Computed properties of YSc2AlN4 (R-3m)

YSc2AlN4 was modelled from YSc2InN4 (R-3m; itself made from ScN by substitution) by replacing In by Al.

How was it computed?
The geometry is from r2SCAN (VASP, 520 eV cutoff) under symmetry constraints. Single-point runs followed with the hybrid HSE06 (VASP). Values from PBEsol (VASP) and the machine-learned potential MACE-MPA-0 follow a separate relaxation.

Computing times, on virtual CPUs of a shared Intel Xeon server
Method | k-points | One run
r2SCAN (VASP) | 9×9×9 | 4.8 min on 1 CPU
PBEsol (VASP) | 9×9×9 | 2.6 min on 1 CPU
HSE06 (VASP) | 5×5×5 | 6.7 min on 16 CPUs
MACE-MPA-0 | n/a | under 1 s on 1 CPU
One run is the wall time to compute the 8-atom cell from scratch, at fixed geometry with those k-points, plus any analysis of its bands, orbitals and charges, which differs between methods.

Where are the atoms?
The crystal is trigonal (R-3m). Its primitive cell in POSCAR format:
YSc2AlN4
1.0
0 -1.5952 2.763
0 -3.1904 0
10.3776 1.5952 -0.921
N Sc Y Al
4 2 1 1
Direct
0.3805 0.3805 0.1415
0.6195 0.6195 0.8585
0.8693 0.8693 0.6078
0.1307 0.1307 0.3922
0.7558 0.7558 0.2674
0.2442 0.2442 0.7326
0 0 0
0.5 0.5 0.5

Y has 6 N at 2.36 Å; Sc has 6 N at 2.25 to 2.26 Å; Al has 6 N at 2.15 Å.

What does the calculation predict?
Property | r2SCAN | HSE06 | PBEsol | MACE-MPA-0
Band gap (eV) | 0.56 | 1.15 | 0.07 | n/a
Formation energy (eV/atom) | −1.846 | n/a | −1.743 | −1.604
Volume per atom (Å³) | 11.43 | n/a | 11.23 | 11.56
Bulk modulus (GPa) | 207 | n/a | 205 | 188
Harmonic-mean electron mass (m_e) | 0.292 | n/a | n/a | n/a
Harmonic-mean hole mass (m_e) | 0.42 | n/a | n/a | n/a
Shear modulus (GPa) | 133 | n/a | 134 | 120

In r2SCAN the gap is indirect; the valence edge is mainly N p; the conduction edge is mainly Sc d and Y d.

What is known of its stability?
At 0 K, MACE-MPA-0 finds no imaginary vibration in a supercell of 32 atoms.